ScNbSe2Te2 (Pmn21)

The starting structure is that of WTe2 (Pmn2_1), with half of the Te replaced by Se and W replaced by equal parts of Sc and Nb in one ordered arrangement.

Structure relaxed by PBE+D3(BJ) in the program VASP.

Computing times, on virtual CPUs of a shared server
Method | k-points | One run
PBE+D3(BJ) (VASP) | 9×5×3 | 4 min on 2 CPUs
One run is the wall time to compute the 12-atom cell from scratch, at fixed geometry with those k-points, plus any analysis of its bands, orbitals and charges, which differs between methods.

The density of states is a broadened average over interpolated bands, and can be 20% or more from the value at the Fermi level itself.

The crystal is orthorhombic (Pmn21). Its primitive cell in POSCAR format:
ScNbSe2Te2
1.0
3.6175 0 0
0 6.4554 0
0 0 13.052
Sc Se Nb Te
2 4 2 4
Direct
0.5 0.1168 0.506
0 0.8832 0.006
0.5 0.7795 0.3889
0 0.2205 0.8889
0 0.5503 0.1262
0.5 0.4497 0.6262
0.5 0.379 0.01
0 0.621 0.51
0.5 0.7005 0.8627
0 0.2995 0.3627
0 0.9395 0.6514
0.5 0.0605 0.1514

Formation energy (eV/atom): PBE+D3(BJ) gives −0.848
Volume per atom (Å³): PBE+D3(BJ) gives 25.40
Density of states within 0.4 eV of E_F (states/eV per atom): PBE+D3(BJ) gives 0.42

It has no band gap in PBE+D3(BJ), and the states at the Fermi level are mainly Nb d and Te p. Local-orbital optB88-vdW in the program CP2K disagrees on the volume per atom, giving 28.03 Å³.